Orthorhombic LaTi2AlO6 from first principles

This crystal was derived from LaLu2AlO6 (Pmn21; itself made from LaLuO3 by substitution) by replacing Lu by Ti.

VASP relaxed the cell in r2SCAN, with PBE PAW potentials (O, Al, Ti_sv, La), a 520 eV cutoff, Gaussian smearing of 0.1 eV. That geometry also served for the hybrid HSE06 (VASP). A copy was also relaxed with PBEsol (VASP).

Computing times, on virtual CPUs of a shared Intel Xeon server
Method | k-points | One run
r2SCAN (VASP) | 4×6×6 | 7 min on 16 CPUs
PBEsol (VASP) | 4×6×6 | 3.9 min on 16 CPUs
HSE06 (VASP) | 2×3×3 | 27 min on 16 CPUs
One run is the wall time to compute the 20-atom cell from scratch, at fixed geometry with those k-points, plus any analysis of its bands, orbitals and charges, which differs between methods.

Bulk LaTi2AlO6 was computed with parallel spins. At its relaxed geometry under PBEsol, one antiparallel start ends about 60 meV per magnetic atom higher, and no other order was tried.

data_LaTi2AlO6
_symmetry_space_group_name_H-M 'Pmn21'
_symmetry_Int_Tables_number 31
_cell_length_a 8.038
_cell_length_b 5.296
_cell_length_c 5.323
_cell_angle_alpha 90
_cell_angle_beta 90
_cell_angle_gamma 90
loop_
_atom_site_label
_atom_site_fract_x
_atom_site_fract_y
_atom_site_fract_z
O1 0.3327 0.0782 0.6421
O2 0.2128 0.4466 0.3138
O3 0 0.7992 0.6493
O4 0 0.3807 0.9515
Al1 0 0.732 0.985
La1 0 0.2263 0.5051
Ti1 0.2538 0.7426 0.4987

Method | Band gap (eV) | Formation energy (eV/atom) | Spin moment per atom (μB) | Volume per atom (Å³)
r2SCAN | 0.50 | −3.228 | 0.20 | 11.33
HSE06 | 2.34 | n/a | 0.20 | n/a
PBEsol | 0.00 | −3.008 | 0.20 | 11.01

In r2SCAN the valence edge is mainly Ti d; the conduction edge is mainly Ti d.

At 0 K, the machine-learned potential MACE-MPA-0 finds it unstable, with imaginary vibration at the zone centre (down to 153i cm⁻¹).